Relaxed structures: Hf2Ti2CN3

Biaxial strain was applied to Hf2Ti2CN3 in the (001) plane. Positive strain is tensile. Indices refer to the conventional cell of the ordered crystal (Cm). The atoms and the rest of the lattice relaxed, so that the only stress is the imposed one.

Hf2Ti2CN3 (Cm), relaxed in PBE (VASP):
{"group": "Cm", "cell": {"a": 10.342, "b": 3.14, "c": 5.443, "beta": 100.06}, "sites": [["C", "2a", 0.381, 0.5, 0.6269], ["Hf", "2a", 0.2506, 0, 0.7496], ["Hf", "2a", 0.2513, 0.5, 0.252], ["N", "2a", 0.1201, 0.5, 0.8757], ["N", "2a", 0.1221, 0, 0.3715], ["N", "2a", 0.3788, 0, 0.1264], ["Ti", "2a", 0.4981, 0, 0.5033], ["Ti", "2a", 0.4981, 0.5, 0.9946]]}

Hf2Ti2CN3 (Cm), -0.8% biaxial strain in the (001) plane, relaxed in r2SCAN (VASP):
{"group": "Cm", "cell": {"a": 10.229, "b": 3.104, "c": 5.45, "beta": 100.01}, "sites": [["C", "2a", 0.3807, 0.5, 0.6262], ["Hf", "2a", 0.2503, 0, 0.7496], ["Hf", "2a", 0.2515, 0.5, 0.2529], ["N", "2a", 0.1207, 0.5, 0.8773], ["N", "2a", 0.1221, 0, 0.3716], ["N", "2a", 0.3785, 0, 0.1255], ["Ti", "2a", 0.4979, 0.5, 0.9934], ["Ti", "2a", 0.4984, 0, 0.5035]]}

Hf2Ti2CN3 (Cm), -0.8% biaxial strain in the (001) plane, relaxed in PBE (VASP):
{"group": "Cm", "cell": {"a": 10.26, "b": 3.115, "c": 5.468, "beta": 100.02}, "sites": [["C", "2a", 0.3811, 0.5, 0.6264], ["Hf", "2a", 0.2503, 0, 0.7497], ["Hf", "2a", 0.2514, 0.5, 0.2526], ["N", "2a", 0.12, 0.5, 0.8767], ["N", "2a", 0.1216, 0, 0.3718], ["N", "2a", 0.379, 0, 0.1258], ["Ti", "2a", 0.498, 0.5, 0.9937], ["Ti", "2a", 0.4986, 0, 0.5034]]}

Hf2Ti2CN3 (Cm), +0.8% biaxial strain in the (001) plane, relaxed in r2SCAN (VASP):
{"group": "Cm", "cell": {"a": 10.394, "b": 3.154, "c": 5.402, "beta": 100.12}, "sites": [["C", "2a", 0.1196, 0, 0.3729], ["Hf", "2a", 0.2487, 0, 0.7483], ["Hf", "2a", 0.2491, 0.5, 0.2507], ["N", "2a", 0.122, 0.5, 0.8732], ["N", "2a", 0.377, 0.5, 0.629], ["N", "2a", 0.3792, 0, 0.1246], ["Ti", "2a", 0.0018, 0, 0.0049], ["Ti", "2a", 0.0026, 0.5, 0.4965]]}

Hf2Ti2CN3 (Cm), +0.8% biaxial strain in the (001) plane, relaxed in PBE (VASP):
{"group": "Cm", "cell": {"a": 10.425, "b": 3.165, "c": 5.42, "beta": 100.11}, "sites": [["C", "2a", 0.1192, 0, 0.3727], ["Hf", "2a", 0.2488, 0, 0.7485], ["Hf", "2a", 0.2491, 0.5, 0.2506], ["N", "2a", 0.1215, 0.5, 0.873], ["N", "2a", 0.3775, 0.5, 0.6289], ["N", "2a", 0.3798, 0, 0.1252], ["Ti", "2a", 0.0017, 0, 0.0046], ["Ti", "2a", 0.0025, 0.5, 0.4966]]}

Hf2Ti2CN3 (Cm), +1.6% biaxial strain in the (001) plane, relaxed in r2SCAN (VASP):
{"group": "Cm", "cell": {"a": 10.476, "b": 3.179, "c": 5.381, "beta": 100.21}, "sites": [["C", "2a", 0.1198, 0, 0.3724], ["Hf", "2a", 0.2487, 0, 0.7488], ["Hf", "2a", 0.2488, 0.5, 0.2509], ["N", "2a", 0.1223, 0.5, 0.8726], ["N", "2a", 0.3765, 0.5, 0.6294], ["N", "2a", 0.379, 0, 0.1255], ["Ti", "2a", 0.0017, 0, 0.0041], ["Ti", "2a", 0.0032, 0.5, 0.4963]]}

Hf2Ti2CN3 (Cm), +1.6% biaxial strain in the (001) plane, relaxed in PBE (VASP):
{"group": "Cm", "cell": {"a": 10.508, "b": 3.191, "c": 5.398, "beta": 100.19}, "sites": [["C", "2a", 0.1193, 0, 0.3722], ["Hf", "2a", 0.2488, 0, 0.7491], ["Hf", "2a", 0.2488, 0.5, 0.2508], ["N", "2a", 0.1217, 0.5, 0.8724], ["N", "2a", 0.377, 0.5, 0.6294], ["N", "2a", 0.3797, 0, 0.126], ["Ti", "2a", 0.0016, 0, 0.0038], ["Ti", "2a", 0.003, 0.5, 0.4963]]}

Hf2Ti2CN3 (Cm), +1.6% biaxial strain in the (001) plane, other dimensions held, relaxed in r2SCAN (VASP):
{"group": "Cm", "cell": {"a": 10.476, "b": 3.179, "c": 5.428, "beta": 100.21}, "sites": [["C", "2a", 0.1199, 0, 0.3728], ["Hf", "2a", 0.2487, 0, 0.7483], ["Hf", "2a", 0.2489, 0.5, 0.2508], ["N", "2a", 0.1226, 0.5, 0.8731], ["N", "2a", 0.3764, 0.5, 0.6291], ["N", "2a", 0.3787, 0, 0.1248], ["Ti", "2a", 0.0018, 0, 0.005], ["Ti", "2a", 0.003, 0.5, 0.4961]]}

Hf2Ti2CN3 (Cm), +1.6% biaxial strain in the (001) plane, other dimensions held, relaxed in PBE (VASP):
{"group": "Cm", "cell": {"a": 10.508, "b": 3.191, "c": 5.446, "beta": 100.21}, "sites": [["C", "2a", 0.1195, 0, 0.3726], ["Hf", "2a", 0.2488, 0, 0.7486], ["Hf", "2a", 0.2489, 0.5, 0.2508], ["N", "2a", 0.122, 0.5, 0.8729], ["N", "2a", 0.3768, 0.5, 0.629], ["N", "2a", 0.3794, 0, 0.1253], ["Ti", "2a", 0.0017, 0, 0.0047], ["Ti", "2a", 0.0029, 0.5, 0.4961]]}
